Relaxed structures: GaMoO4F

Hydrostatic pressure was applied to GaMoO4F. The atoms and the lattice relaxed at each pressure.

GaMoO4F (P4/nmm), relaxed in HSE06 (our DFT code):
{"group": "P4/nmm", "origin": 2, "cell": {"a": 6.767, "c": 4.02}, "sites": [["F", "2c", 0.25, 0.25, 0.258], ["Ga", "2c", 0.25, 0.25, 0.7403], ["Mo", "2a", 0.25, 0.75, 0], ["O", "8i", 0.0354, 0.75, 0.2423]]}

GaMoO4F (P4/nmm), relaxed in SOGGA (VASP):
{"group": "P4/nmm", "origin": 2, "cell": {"a": 6.769, "c": 3.993}, "sites": [["F", "2c", 0.25, 0.25, 0.252], ["Ga", "2c", 0.25, 0.25, 0.7402], ["Mo", "2a", 0.25, 0.75, 0], ["O", "8i", 0.0348, 0.75, 0.2481]]}

GaMoO4F (P4/nmm), relaxed in r2SCAN+D3(BJ)-ATM (our DFT code):
{"group": "P4/nmm", "origin": 2, "cell": {"a": 6.765, "c": 3.964}, "sites": [["F", "2c", 0.25, 0.25, 0.2519], ["Ga", "2c", 0.25, 0.25, 0.7418], ["Mo", "2a", 0.25, 0.75, 0], ["O", "8i", 0.0345, 0.75, 0.2491]]}

GaMoO4F (P4/nmm), relaxed in HSE12s (our DFT code):
{"group": "P4/nmm", "origin": 2, "cell": {"a": 6.736, "c": 3.984}, "sites": [["F", "2c", 0.25, 0.25, 0.2571], ["Ga", "2c", 0.25, 0.25, 0.7408], ["Mo", "2a", 0.25, 0.75, 0], ["O", "8i", 0.0353, 0.75, 0.2424]]}

GaMoO4F (P4/nmm), at 4 GPa, relaxed in HSE06 (our DFT code):
{"group": "P4/nmm", "origin": 2, "cell": {"a": 6.714, "c": 3.935}, "sites": [["F", "2c", 0.25, 0.25, 0.2497], ["Ga", "2c", 0.25, 0.25, 0.7398], ["Mo", "2a", 0.25, 0.75, 0], ["O", "8i", 0.0354, 0.75, 0.2495]]}

GaMoO4F (P4/nmm), at 4 GPa, relaxed in PBEsol (our DFT code):
{"group": "P4/nmm", "origin": 2, "cell": {"a": 6.719, "c": 3.916}, "sites": [["F", "2c", 0.25, 0.25, 0.2455], ["Ga", "2c", 0.25, 0.25, 0.7383], ["Mo", "2a", 0.25, 0.75, 0], ["O", "8i", 0.0349, 0.75, 0.2551]]}

GaMoO4F (P4/nmm), at 4 GPa, relaxed in r2SCAN (our DFT code):
{"group": "P4/nmm", "origin": 2, "cell": {"a": 6.719, "c": 3.906}, "sites": [["F", "2c", 0.25, 0.25, 0.2462], ["Ga", "2c", 0.25, 0.25, 0.739], ["Mo", "2a", 0.25, 0.75, 0], ["O", "8i", 0.0345, 0.75, 0.2544]]}

GaMoO4F (P4/nmm), at 4 GPa, relaxed in SOGGA (VASP):
{"group": "P4/nmm", "origin": 2, "cell": {"a": 6.709, "c": 3.917}, "sites": [["F", "2c", 0.25, 0.25, 0.2444], ["Ga", "2c", 0.25, 0.25, 0.7367], ["Mo", "2a", 0.25, 0.75, 0], ["O", "8i", 0.0348, 0.75, 0.2554]]}

GaMoO4F (P4/nmm), at 4 GPa, relaxed in r2SCAN+D3(BJ)-ATM (our DFT code):
{"group": "P4/nmm", "origin": 2, "cell": {"a": 6.709, "c": 3.896}, "sites": [["F", "2c", 0.25, 0.25, 0.2452], ["Ga", "2c", 0.25, 0.25, 0.738], ["Mo", "2a", 0.25, 0.75, 0], ["O", "8i", 0.0345, 0.75, 0.2555]]}

GaMoO4F (P4/nmm), at 4 GPa, relaxed in HSE12s (our DFT code):
{"group": "P4/nmm", "origin": 2, "cell": {"a": 6.686, "c": 3.904}, "sites": [["F", "2c", 0.25, 0.25, 0.2492], ["Ga", "2c", 0.25, 0.25, 0.7397], ["Mo", "2a", 0.25, 0.75, 0], ["O", "8i", 0.0353, 0.75, 0.2491]]}

GaMoO4F (P4/nmm), at 8 GPa, relaxed in HSE06 (our DFT code):
{"group": "P4/nmm", "origin": 2, "cell": {"a": 6.664, "c": 3.875}, "sites": [["F", "2c", 0.25, 0.25, 0.2437], ["Ga", "2c", 0.25, 0.25, 0.7364], ["Mo", "2a", 0.25, 0.75, 0], ["O", "8i", 0.0354, 0.75, 0.2552]]}

GaMoO4F (P4/nmm), at 8 GPa, relaxed in PBEsol (our DFT code):
{"group": "P4/nmm", "origin": 2, "cell": {"a": 6.665, "c": 3.86}, "sites": [["F", "2c", 0.25, 0.25, 0.2396], ["Ga", "2c", 0.25, 0.25, 0.7339], ["Mo", "2a", 0.25, 0.75, 0], ["O", "8i", 0.0349, 0.75, 0.2611]]}

GaMoO4F (P4/nmm), at 8 GPa, relaxed in r2SCAN (our DFT code):
{"group": "P4/nmm", "origin": 2, "cell": {"a": 6.668, "c": 3.852}, "sites": [["F", "2c", 0.25, 0.25, 0.2407], ["Ga", "2c", 0.25, 0.25, 0.735], ["Mo", "2a", 0.25, 0.75, 0], ["O", "8i", 0.0345, 0.75, 0.26]]}

GaMoO4F (P4/nmm), at 8 GPa, relaxed in SOGGA (VASP):
{"group": "P4/nmm", "origin": 2, "cell": {"a": 6.654, "c": 3.861}, "sites": [["F", "2c", 0.25, 0.25, 0.2381], ["Ga", "2c", 0.25, 0.25, 0.7319], ["Mo", "2a", 0.25, 0.75, 0], ["O", "8i", 0.0349, 0.75, 0.2614]]}

GaMoO4F (P4/nmm), at 8 GPa, relaxed in r2SCAN+D3(BJ)-ATM (our DFT code):
{"group": "P4/nmm", "origin": 2, "cell": {"a": 6.659, "c": 3.844}, "sites": [["F", "2c", 0.25, 0.25, 0.2398], ["Ga", "2c", 0.25, 0.25, 0.7341], ["Mo", "2a", 0.25, 0.75, 0], ["O", "8i", 0.0345, 0.75, 0.2609]]}

GaMoO4F (P4/nmm), at 8 GPa, relaxed in HSE12s (our DFT code):
{"group": "P4/nmm", "origin": 2, "cell": {"a": 6.639, "c": 3.848}, "sites": [["F", "2c", 0.25, 0.25, 0.2434], ["Ga", "2c", 0.25, 0.25, 0.7362], ["Mo", "2a", 0.25, 0.75, 0], ["O", "8i", 0.0353, 0.75, 0.2547]]}

GaMoO4F (P4/nmm), at 12 GPa, relaxed in HSE06 (our DFT code):
{"group": "P4/nmm", "origin": 2, "cell": {"a": 6.617, "c": 3.827}, "sites": [["F", "2c", 0.25, 0.25, 0.2386], ["Ga", "2c", 0.25, 0.25, 0.7326], ["Mo", "2a", 0.25, 0.75, 0], ["O", "8i", 0.0353, 0.75, 0.2602]]}

GaMoO4F (P4/nmm), at 12 GPa, relaxed in PBEsol (our DFT code):
{"group": "P4/nmm", "origin": 2, "cell": {"a": 6.615, "c": 3.814}, "sites": [["F", "2c", 0.25, 0.25, 0.2345], ["Ga", "2c", 0.25, 0.25, 0.7298], ["Mo", "2a", 0.25, 0.75, 0], ["O", "8i", 0.0349, 0.75, 0.2662]]}

GaMoO4F (P4/nmm), at 12 GPa, relaxed in r2SCAN (our DFT code):
{"group": "P4/nmm", "origin": 2, "cell": {"a": 6.621, "c": 3.808}, "sites": [["F", "2c", 0.25, 0.25, 0.2359], ["Ga", "2c", 0.25, 0.25, 0.731], ["Mo", "2a", 0.25, 0.75, 0], ["O", "8i", 0.0345, 0.75, 0.2647]]}

GaMoO4F (P4/nmm), at 12 GPa, relaxed in SOGGA (VASP):
{"group": "P4/nmm", "origin": 2, "cell": {"a": 6.604, "c": 3.815}, "sites": [["F", "2c", 0.25, 0.25, 0.2329], ["Ga", "2c", 0.25, 0.25, 0.7275], ["Mo", "2a", 0.25, 0.75, 0], ["O", "8i", 0.0349, 0.75, 0.2665]]}

GaMoO4F (P4/nmm), at 12 GPa, relaxed in r2SCAN+D3(BJ)-ATM (our DFT code):
{"group": "P4/nmm", "origin": 2, "cell": {"a": 6.612, "c": 3.801}, "sites": [["F", "2c", 0.25, 0.25, 0.2352], ["Ga", "2c", 0.25, 0.25, 0.7305], ["Mo", "2a", 0.25, 0.75, 0], ["O", "8i", 0.0345, 0.75, 0.2656]]}

GaMoO4F (P4/nmm), at 12 GPa, relaxed in HSE12s (our DFT code):
{"group": "P4/nmm", "origin": 2, "cell": {"a": 6.594, "c": 3.802}, "sites": [["F", "2c", 0.25, 0.25, 0.2387], ["Ga", "2c", 0.25, 0.25, 0.7327], ["Mo", "2a", 0.25, 0.75, 0], ["O", "8i", 0.0352, 0.75, 0.2594]]}

GaMoO4F (P4/nmm), at 12 GPa, relaxed in LDA (SIESTA):
{"group": "P4/nmm", "origin": 2, "cell": {"a": 6.581, "c": 3.791}, "sites": [["F", "2c", 0.25, 0.25, 0.2294], ["Ga", "2c", 0.25, 0.25, 0.7253], ["Mo", "2a", 0.25, 0.75, 0], ["O", "8i", 0.0349, 0.75, 0.2721]]}
